Relaxed structures: IrAlF6

In IrAlF6, one Ir atom in 4 was replaced by Mn, Ru or Rh. All runs used one cell of 32 atoms, in which the atoms and the lattice relaxed.

IrAlF6 (R-3), relaxed in HISS:
{"group": "R-3", "cell": {"a": 4.99, "c": 13.114}, "sites": [["Al", "3a", 0, 0, 0], ["F", "18f", 0.0196, 0.6256, 0.7456], ["Ir", "3b", 0, 0, 0.5]]}

Mn substituting for Ir in IrAlF6 (R-3), 1 in 4, spin-polarized, relaxed in r2SCAN:
{"group": "R-3", "cell": {"a": 9.781, "c": 13.165}, "sites": [["Al", "3a", 0, 0, 0], ["Al", "9e", 0, 0.5, 0], ["F", "18f", 0.006, 0.3207, 0.2567], ["F", "18f", 0.0096, 0.8537, 0.921], ["F", "18f", 0.0106, 0.8237, 0.2531], ["F", "18f", 0.0287, 0.1779, 0.4128], ["Ir", "9d", 0, 0.5, 0.5], ["Mn", "3b", 0, 0, 0.5]]}

Mn substituting for Ir in IrAlF6 (R-3), 1 in 4, spin-polarized, relaxed in PBEsol:
{"group": "R-3", "cell": {"a": 9.875, "c": 13.124}, "sites": [["Al", "3a", 0, 0, 0], ["Al", "9e", 0, 0.5, 0], ["F", "18f", 0.0049, 0.3175, 0.2566], ["F", "18f", 0.0098, 0.8206, 0.2526], ["F", "18f", 0.0128, 0.856, 0.9207], ["F", "18f", 0.0321, 0.1771, 0.4132], ["Ir", "9d", 0, 0.5, 0.5], ["Mn", "3b", 0, 0, 0.5]]}

Ru substituting for Ir in IrAlF6 (R-3), 1 in 4, spin-polarized, relaxed in r2SCAN:
{"group": "R-3", "cell": {"a": 9.769, "c": 13.159}, "sites": [["Al", "3a", 0, 0, 0], ["Al", "9e", 0, 0.5, 0], ["F", "18f", 0.0091, 0.8533, 0.9212], ["F", "18f", 0.0094, 0.353, 0.9216], ["F", "18f", 0.0111, 0.8243, 0.2543], ["F", "18f", 0.0214, 0.1769, 0.4122], ["Ir", "9d", 0, 0.5, 0.5], ["Ru", "3b", 0, 0, 0.5]]}

Ru substituting for Ir in IrAlF6 (R-3), 1 in 4, spin-polarized, relaxed in PBEsol:
{"group": "R-3", "cell": {"a": 9.841, "c": 13.123}, "sites": [["Al", "3a", 0, 0, 0], ["Al", "9e", 0, 0.5, 0], ["F", "18f", 0.0092, 0.3212, 0.2547], ["F", "18f", 0.0103, 0.8215, 0.2538], ["F", "18f", 0.0117, 0.8549, 0.921], ["F", "18f", 0.0232, 0.1754, 0.4122], ["Ir", "9d", 0, 0.5, 0.5], ["Ru", "3b", 0, 0, 0.5]]}

Ru substituting for Ir in IrAlF6 (R-3), 1 in 4, spin-polarized, relaxed in HSE06:
{"group": "R-3", "cell": {"a": 10.009, "c": 13.118}, "sites": [["Al", "3a", 0, 0, 0], ["Al", "9e", 0, 0.5, 0], ["F", "18f", 0.009, 0.3131, 0.2549], ["F", "18f", 0.0102, 0.8137, 0.2539], ["F", "18f", 0.0196, 0.8628, 0.9209], ["F", "18f", 0.0313, 0.176, 0.4126], ["Ir", "9d", 0, 0.5, 0.5], ["Ru", "3b", 0, 0, 0.5]]}

Ru substituting for Ir in IrAlF6 (R-3), 1 in 4, spin-polarized, relaxed in HISS:
{"group": "R-3", "cell": {"a": 10.011, "c": 13.101}, "sites": [["Al", "3a", 0, 0, 0], ["Al", "9e", 0, 0.5, 0], ["F", "18f", 0.009, 0.3112, 0.2549], ["F", "18f", 0.0101, 0.8119, 0.254], ["F", "18f", 0.0215, 0.8646, 0.921], ["F", "18f", 0.033, 0.176, 0.4126], ["Ir", "9d", 0, 0.5, 0.5], ["Ru", "3b", 0, 0, 0.5]]}

Rh substituting for Ir in IrAlF6 (R-3), 1 in 4, relaxed in r2SCAN:
{"group": "R-3", "cell": {"a": 9.739, "c": 13.152}, "sites": [["Al", "3a", 0, 0, 0], ["Al", "9e", 0, 0.5, 0], ["F", "18f", 0.0079, 0.8522, 0.9211], ["F", "18f", 0.0092, 0.3239, 0.256], ["F", "18f", 0.0116, 0.8252, 0.254], ["F", "18f", 0.021, 0.1762, 0.4131], ["Ir", "9d", 0, 0.5, 0.5], ["Rh", "3b", 0, 0, 0.5]]}

Rh substituting for Ir in IrAlF6 (R-3), 1 in 4, relaxed in PBEsol:
{"group": "R-3", "cell": {"a": 9.815, "c": 13.108}, "sites": [["Al", "3a", 0, 0, 0], ["Al", "9e", 0, 0.5, 0], ["F", "18f", 0.0082, 0.3211, 0.2557], ["F", "18f", 0.0105, 0.8224, 0.2537], ["F", "18f", 0.0107, 0.854, 0.9208], ["F", "18f", 0.0228, 0.1754, 0.4133], ["Ir", "9d", 0, 0.5, 0.5], ["Rh", "3b", 0, 0, 0.5]]}

Rh substituting for Ir in IrAlF6 (R-3), 1 in 4, relaxed in HSE06:
{"group": "R-3", "cell": {"a": 9.965, "c": 13.107}, "sites": [["Al", "3a", 0, 0, 0], ["Al", "9e", 0, 0.5, 0], ["F", "18f", 0.0082, 0.3139, 0.2559], ["F", "18f", 0.011, 0.8153, 0.2535], ["F", "18f", 0.0177, 0.8612, 0.9209], ["F", "18f", 0.0304, 0.1753, 0.4135], ["Ir", "9d", 0, 0.5, 0.5], ["Rh", "3b", 0, 0, 0.5]]}

Rh substituting for Ir in IrAlF6 (R-3), 1 in 4, relaxed in HISS:
{"group": "R-3", "cell": {"a": 9.969, "c": 13.089}, "sites": [["Al", "3a", 0, 0, 0], ["Al", "9e", 0, 0.5, 0], ["F", "18f", 0.008, 0.3119, 0.256], ["F", "18f", 0.0111, 0.8135, 0.2534], ["F", "18f", 0.0196, 0.863, 0.9209], ["F", "18f", 0.0324, 0.1751, 0.4135], ["Ir", "9d", 0, 0.5, 0.5], ["Rh", "3b", 0, 0, 0.5]]}
